Relaxed structures: Pb

Films of Pb with (10-10) faces were cut to different thicknesses. Each has the bulk's composition, and bare surfaces. The in-plane lattice was held at the bulk's, and all atoms relaxed.

Pb (P63/mmc), relaxed in rev-vdW-DF2 (VASP):
{"group": "P6_3/mmc", "cell": {"a": 3.475, "c": 5.896}, "sites": [["Pb", "2c", "1/3", "2/3", 0.25]]}

Pb (P63/mmc), relaxed in LDA (SIESTA):
{"group": "P6_3/mmc", "cell": {"a": 3.42, "c": 5.801}, "sites": [["Pb", "2c", "1/3", "2/3", 0.25]]}

The (10-10) surface of Pb (P63/mmc), 9.0 Å film, relaxed in PBEsol (Quantum ESPRESSO):
6
Lattice="3.4384 0 0 0 5.8315 0 0 0 19.9746" pbc="T T F"
Pb 1.719 4.374 6.688
Pb 0 1.458 7.497
Pb 0 4.374 9.544
Pb 1.719 1.458 10.431
Pb 1.719 4.374 12.478
Pb 0 1.458 13.286

The (10-10) surface of Pb (P63/mmc), 9.0 Å film, relaxed in rev-vdW-DF2 (VASP):
6
Lattice="3.4752 0 0 0 5.8951 0 0 0 19.9746" pbc="T T F"
Pb 1.738 4.421 6.641
Pb 0 1.474 7.468
Pb 0 4.421 9.539
Pb 1.738 1.474 10.436
Pb 1.738 4.421 12.507
Pb 0 1.474 13.334

The (10-10) surface of Pb (P63/mmc), 9.0 Å film, relaxed in r2SCAN (VASP):
6
Lattice="3.4712 0 0 0 5.9091 0 0 0 19.9746" pbc="T T F"
Pb 1.736 4.432 6.666
Pb 0 1.477 7.505
Pb 0 4.432 9.52
Pb 1.736 1.477 10.455
Pb 1.736 4.432 12.469
Pb 0 1.477 13.309

The (10-10) surface of Pb (P63/mmc), 9.0 Å film, relaxed in LDA (SIESTA):
6
Lattice="3.42 0 0 0 5.8001 0 0 0 19.9746" pbc="T T F"
Pb 1.71 4.35 6.704
Pb 0 1.45 7.503
Pb 0 4.35 9.553
Pb 1.71 1.45 10.422
Pb 1.71 4.35 12.472
Pb 0 1.45 13.27

The (10-10) surface of Pb (P63/mmc), 12.0 Å film, relaxed in PBEsol (Quantum ESPRESSO):
8
Lattice="3.4384 0 0 0 5.8315 0 0 0 22.9637" pbc="T T F"
Pb 1.719 4.374 6.818
Pb 0 1.458 7.373
Pb 0 4.374 9.63
Pb 1.719 1.458 10.303
Pb 1.719 4.374 12.661
Pb 0 1.458 13.333
Pb 0 4.374 15.591
Pb 1.719 1.458 16.146

The (10-10) surface of Pb (P63/mmc), 12.0 Å film, relaxed in rev-vdW-DF2 (VASP):
8
Lattice="3.4752 0 0 0 5.8951 0 0 0 22.9637" pbc="T T F"
Pb 1.738 4.421 6.758
Pb 0 1.474 7.333
Pb 0 4.421 9.606
Pb 1.738 1.474 10.302
Pb 1.738 4.421 12.662
Pb 0 1.474 13.358
Pb 0 4.421 15.631
Pb 1.738 1.474 16.205

The (10-10) surface of Pb (P63/mmc), 12.0 Å film, relaxed in r2SCAN (VASP) (doubtful):
8
Lattice="3.4712 0 0 0 5.9091 0 0 0 22.9637" pbc="T T F"
Pb 0 1.477 7.07
Pb 1.736 4.432 7.072
Pb 1.736 1.477 9.915
Pb 0 4.432 9.917
Pb 0 1.477 13.046
Pb 1.736 4.432 13.048
Pb 1.736 1.477 15.891
Pb 0 4.432 15.894

The (10-10) surface of Pb (P63/mmc), 12.0 Å film, relaxed in LDA (SIESTA):
8
Lattice="3.42 0 0 0 5.8001 0 0 0 22.9637" pbc="T T F"
Pb 1.71 4.35 6.849
Pb 0 1.45 7.38
Pb 0 4.35 9.662
Pb 1.71 1.45 10.306
Pb 1.71 4.35 12.658
Pb 0 1.45 13.302
Pb 0 4.35 15.584
Pb 1.71 1.45 16.115

The (10-10) surface of Pb (P63/mmc), 14.9 Å film, relaxed in PBEsol (Quantum ESPRESSO):
10
Lattice="3.4384 0 0 0 5.8315 0 0 0 25.9528" pbc="T T F"
Pb 1.719 4.374 6.777
Pb 0 1.458 7.486
Pb 0 4.374 9.559
Pb 1.719 1.458 10.384
Pb 1.719 4.374 12.548
Pb 0 1.458 13.405
Pb 0 4.374 15.569
Pb 1.719 1.458 16.394
Pb 1.719 4.374 18.466
Pb 0 1.458 19.176

The (10-10) surface of Pb (P63/mmc), 14.9 Å film, relaxed in rev-vdW-DF2 (VASP):
10
Lattice="3.4752 0 0 0 5.8951 0 0 0 25.9528" pbc="T T F"
Pb 1.738 4.421 6.679
Pb 0 1.474 7.42
Pb 0 4.421 9.507
Pb 1.738 1.474 10.35
Pb 1.738 4.421 12.542
Pb 0 1.474 13.411
Pb 0 4.421 15.603
Pb 1.738 1.474 16.446
Pb 1.738 4.421 18.533
Pb 0 1.474 19.273

The (10-10) surface of Pb (P63/mmc), 14.9 Å film, relaxed in r2SCAN (VASP):
10
Lattice="3.4712 0 0 0 5.9091 0 0 0 25.9528" pbc="T T F"
Pb 1.736 4.432 6.737
Pb 0 1.477 7.434
Pb 0 4.432 9.522
Pb 1.736 1.477 10.335
Pb 1.736 4.432 12.556
Pb 0 1.477 13.397
Pb 0 4.432 15.618
Pb 1.736 1.477 16.431
Pb 1.736 4.432 18.519
Pb 0 1.477 19.215

The (10-10) surface of Pb (P63/mmc), 14.9 Å film, relaxed in LDA (SIESTA):
10
Lattice="3.42 0 0 0 5.8001 0 0 0 25.9528" pbc="T T F"
Pb 1.71 4.35 6.815
Pb 0 1.45 7.508
Pb 0 4.35 9.593
Pb 1.71 1.45 10.399
Pb 1.71 4.35 12.557
Pb 0 1.45 13.396
Pb 0 4.35 15.554
Pb 1.71 1.45 16.359
Pb 1.71 4.35 18.445
Pb 0 1.45 19.138

The (10-10) surface of Pb (P63/mmc), 17.9 Å film, relaxed in PBEsol (Quantum ESPRESSO):
12
Lattice="3.4384 0 0 0 5.8315 0 0 0 28.9419" pbc="T T F"
Pb 1.719 4.374 6.819
Pb 0 1.458 7.42
Pb 0 4.374 9.647
Pb 1.719 1.458 10.332
Pb 1.719 4.374 12.651
Pb 0 1.458 13.322
Pb 0 4.374 15.62
Pb 1.719 1.458 16.291
Pb 1.719 4.374 18.61
Pb 0 1.458 19.295
Pb 0 4.374 21.522
Pb 1.719 1.458 22.123

The (10-10) surface of Pb (P63/mmc), 17.9 Å film, relaxed in rev-vdW-DF2 (VASP):
12
Lattice="3.4752 0 0 0 5.8951 0 0 0 28.9419" pbc="T T F"
Pb 1.738 4.421 6.723
Pb 0 1.474 7.349
Pb 0 4.421 9.593
Pb 1.738 1.474 10.292
Pb 1.738 4.421 12.626
Pb 0 1.474 13.316
Pb 0 4.421 15.626
Pb 1.738 1.474 16.315
Pb 1.738 4.421 18.649
Pb 0 1.474 19.349
Pb 0 4.421 21.592
Pb 1.738 1.474 22.218

The (10-10) surface of Pb (P63/mmc), 17.9 Å film, relaxed in r2SCAN (VASP) (doubtful: this method may have relaxed the cell to another structure than the given one):
12
Lattice="3.4712 0 0 0 5.9091 0 0 0 28.9419" pbc="T T F"
Pb 1.736 4.432 6.976
Pb 0 1.477 7.139
Pb 0 4.432 9.811
Pb 1.736 1.477 10.001
Pb 1.736 4.432 12.952
Pb 0 1.477 13.064
Pb 0 4.432 15.878
Pb 1.736 1.477 15.989
Pb 1.736 4.432 18.941
Pb 0 1.477 19.131
Pb 0 4.432 21.803
Pb 1.736 1.477 21.966

The (10-10) surface of Pb (P63/mmc), 17.9 Å film, relaxed in LDA (SIESTA):
12
Lattice="3.42 0 0 0 5.8001 0 0 0 28.9419" pbc="T T F"
Pb 1.71 4.35 6.849
Pb 0 1.45 7.434
Pb 0 4.35 9.681
Pb 1.71 1.45 10.343
Pb 1.71 4.35 12.661
Pb 0 1.45 13.312
Pb 0 4.35 15.63
Pb 1.71 1.45 16.28
Pb 1.71 4.35 18.599
Pb 0 1.45 19.261
Pb 0 4.35 21.508
Pb 1.71 1.45 22.092
